Relaxed structures: TiNb3S6

In TiNb3S6, one Ti atom in 4 was replaced by V, Mn or Pb. All runs used one cell of 40 atoms, in which the atoms and the lattice relaxed.

TiNb3S6 (P6322), spin-polarized, relaxed in PBEsol:
{"group": "P6_322", "cell": {"a": 5.714, "c": 12.332}, "sites": [["Nb", "2a", 0, 0, 0], ["Nb", "4f", "1/3", "2/3", 0.0017], ["S", "12i", 0.0003, 0.3324, 0.6277], ["Ti", "2d", "1/3", "2/3", 0.75]]}

V substituting for Ti in TiNb3S6 (P6322), 1 in 4, spin-polarized, relaxed in PBEsol:
{"group": "P312", "cell": {"a": 5.716, "c": 24.501}, "sites": [["Nb", "2g", 0, 0, 0.1222], ["Nb", "2g", 0, 0, 0.3741], ["Nb", "2h", "1/3", "2/3", 0.1233], ["Nb", "2h", "1/3", "2/3", 0.3733], ["Nb", "2i", "2/3", "1/3", 0.1214], ["Nb", "2i", "2/3", "1/3", 0.375], ["S", "6l", 0.0005, 0.3325, 0.4384], ["S", "6l", 0.0013, 0.3335, 0.9415], ["S", "6l", 0.3322, 0.0009, 0.8133], ["S", "6l", 0.3326, 0.0004, 0.3099], ["Ti", "1d", "1/3", "2/3", 0.5], ["Ti", "2i", "2/3", "1/3", 0.2486], ["V", "1c", "1/3", "2/3", 0]]}

V substituting for Ti in TiNb3S6 (P6322), 1 in 4, spin-polarized, relaxed in r2SCAN:
{"group": "P312", "cell": {"a": 5.791, "c": 24.861}, "sites": [["Nb", "2g", 0, 0, 0.1227], ["Nb", "2g", 0, 0, 0.3743], ["Nb", "2h", "1/3", "2/3", 0.1239], ["Nb", "2h", "1/3", "2/3", 0.3731], ["Nb", "2i", "2/3", "1/3", 0.1216], ["Nb", "2i", "2/3", "1/3", 0.3755], ["S", "6l", 0.0027, 0.3343, 0.4376], ["S", "6l", 0.0027, 0.3345, 0.9401], ["S", "6l", 0.334, 0.0029, 0.8138], ["S", "6l", 0.3344, 0.0027, 0.3109], ["Ti", "1d", "1/3", "2/3", 0.5], ["Ti", "2i", "2/3", "1/3", 0.2488], ["V", "1c", "1/3", "2/3", 0]]}

Mn substituting for Ti in TiNb3S6 (P6322), 1 in 4, spin-polarized, relaxed in PBEsol:
{"group": "P312", "cell": {"a": 5.72, "c": 24.55}, "sites": [["Mn", "1c", "1/3", "2/3", 0], ["Nb", "2g", 0, 0, 0.1249], ["Nb", "2g", 0, 0, 0.3746], ["Nb", "2h", "1/3", "2/3", 0.1251], ["Nb", "2h", "1/3", "2/3", 0.3737], ["Nb", "2i", "2/3", "1/3", 0.1239], ["Nb", "2i", "2/3", "1/3", 0.3753], ["S", "6l", 0.0002, 0.3321, 0.3104], ["S", "6l", 0.0002, 0.3325, 0.4386], ["S", "6l", 0.0007, 0.3332, 0.8112], ["S", "6l", 0.3318, 0.0028, 0.9393], ["Ti", "1d", "1/3", "2/3", 0.5], ["Ti", "2i", "2/3", "1/3", 0.2489]]}

Mn substituting for Ti in TiNb3S6 (P6322), 1 in 4, spin-polarized, relaxed in r2SCAN:
{"group": "P312", "cell": {"a": 5.794, "c": 25.028}, "sites": [["Mn", "1c", "1/3", "2/3", 0], ["Nb", "2g", 0, 0, 0.1273], ["Nb", "2g", 0, 0, 0.375], ["Nb", "2h", "1/3", "2/3", 0.1279], ["Nb", "2h", "1/3", "2/3", 0.3738], ["Nb", "2i", "2/3", "1/3", 0.1261], ["Nb", "2i", "2/3", "1/3", 0.3761], ["S", "6l", 0.0026, 0.3344, 0.4379], ["S", "6l", 0.3314, 0.0005, 0.9356], ["S", "6l", 0.3339, 0.0023, 0.3121], ["S", "6l", 0.3344, 0.0017, 0.81], ["Ti", "1d", "1/3", "2/3", 0.5], ["Ti", "2i", "2/3", "1/3", 0.2502]]}

Pb substituting for Ti in TiNb3S6 (P6322), 1 in 4, spin-polarized, relaxed in PBEsol:
{"group": "P312", "cell": {"a": 5.722, "c": 25.847}, "sites": [["Nb", "2g", 0, 0, 0.1447], ["Nb", "2g", 0, 0, 0.3809], ["Nb", "2h", "1/3", "2/3", 0.1446], ["Nb", "2h", "1/3", "2/3", 0.3801], ["Nb", "2i", "2/3", "1/3", 0.1438], ["Nb", "2i", "2/3", "1/3", 0.3815], ["Pb", "1c", "1/3", "2/3", 0], ["S", "6l", 0.0001, 0.3325, 0.4417], ["S", "6l", 0.0004, 0.332, 0.32], ["S", "6l", 0.0011, 0.3333, 0.7949], ["S", "6l", 0.3317, 0.0021, 0.9162], ["Ti", "1d", "1/3", "2/3", 0.5], ["Ti", "2i", "2/3", "1/3", 0.2614]]}

Pb substituting for Ti in TiNb3S6 (P6322), 1 in 4, spin-polarized, relaxed in r2SCAN:
{"group": "P312", "cell": {"a": 5.798, "c": 26.141}, "sites": [["Nb", "2g", 0, 0, 0.144], ["Nb", "2g", 0, 0, 0.3804], ["Nb", "2h", "1/3", "2/3", 0.144], ["Nb", "2h", "1/3", "2/3", 0.3792], ["Nb", "2i", "2/3", "1/3", 0.1428], ["Nb", "2i", "2/3", "1/3", 0.3813], ["Pb", "1c", "1/3", "2/3", 0], ["S", "6l", 0.0026, 0.3344, 0.4405], ["S", "6l", 0.3313, 0.0011, 0.9163], ["S", "6l", 0.3338, 0.0023, 0.3201], ["S", "6l", 0.3342, 0.001, 0.7963], ["Ti", "1d", "1/3", "2/3", 0.5], ["Ti", "2i", "2/3", "1/3", 0.261]]}
